Relaxed structures: MgHg2Cl6

In MgHg2Cl6, a fraction x of the Hg atoms was replaced by Zn. Every composition used one cell of 9 atoms with 2 of these sites, and the atoms and the lattice relaxed.

MgHg2Cl6 (C2/m), relaxed in LDA+U (our DFT code):
{"group": "C2/m", "cell": {"a": 15.749, "b": 3.735, "c": 7.159, "beta": 98.59}, "sites": [["Cl", "4i", 0.0063, 0.5, 0.7687], ["Cl", "4i", 0.1592, 0, 0.0723], ["Cl", "4i", 0.1657, 0, 0.5882], ["Hg", "4i", 0.163, 0.5, 0.3324], ["Mg", "2a", 0, 0, 0]]}

MgZnHgCl6 (Cm), relaxed in rVV10 (VASP):
{"group": "Cm", "cell": {"a": 15.72, "b": 3.723, "c": 7.332, "beta": 99.66}, "sites": [["Cl", "2a", 0.1593, 0, 0.063], ["Cl", "2a", 0.1755, 0, 0.6038], ["Cl", "2a", 0.3347, 0.5, 0.9071], ["Cl", "2a", 0.3425, 0.5, 0.4425], ["Cl", "2a", 0.4909, 0, 0.2264], ["Cl", "2a", 0.4971, 0, 0.7576], ["Hg", "2a", 0.1673, 0.5, 0.3333], ["Mg", "2a", 0.4958, 0.5, 0.9942], ["Zn", "2a", 0.3369, 0, 0.6722]]}

MgZnHgCl6 (Cm), relaxed in LDA+U (our DFT code):
{"group": "Cm", "cell": {"a": 15.424, "b": 3.608, "c": 7.16, "beta": 100.73}, "sites": [["Cl", "2a", 0.0042, 0.5, 0.2438], ["Cl", "2a", 0.0073, 0.5, 0.7699], ["Cl", "2a", 0.1589, 0, 0.5567], ["Cl", "2a", 0.1659, 0, 0.0961], ["Cl", "2a", 0.3237, 0.5, 0.3997], ["Cl", "2a", 0.34, 0.5, 0.9336], ["Hg", "2a", 0.3324, 0, 0.6669], ["Mg", "2a", 0.004, 0, 0.0051], ["Zn", "2a", 0.1636, 0.5, 0.3283]]}

MgZnHgCl6 (Cm), relaxed in HSE06+D3(BJ) (our DFT code):
{"group": "Cm", "cell": {"a": 15.621, "b": 3.656, "c": 7.243, "beta": 100.6}, "sites": [["Cl", "2a", 0.1589, 0, 0.0685], ["Cl", "2a", 0.1764, 0, 0.5986], ["Cl", "2a", 0.3352, 0.5, 0.9043], ["Cl", "2a", 0.3405, 0.5, 0.443], ["Cl", "2a", 0.4932, 0, 0.2279], ["Cl", "2a", 0.4958, 0, 0.7579], ["Hg", "2a", 0.1674, 0.5, 0.3335], ["Mg", "2a", 0.4959, 0.5, 0.9947], ["Zn", "2a", 0.3368, 0, 0.6715]]}

MgZn2Cl6 (C2/m), relaxed in rVV10 (VASP):
{"group": "C2/m", "cell": {"a": 15.558, "b": 3.617, "c": 7.115, "beta": 101.97}, "sites": [["Cl", "4i", 0.0026, 0.5, 0.2458], ["Cl", "4i", 0.1653, 0, 0.09], ["Cl", "4i", 0.169, 0, 0.5775], ["Mg", "2a", 0, 0, 0], ["Zn", "4i", 0.1671, 0.5, 0.3337]]}
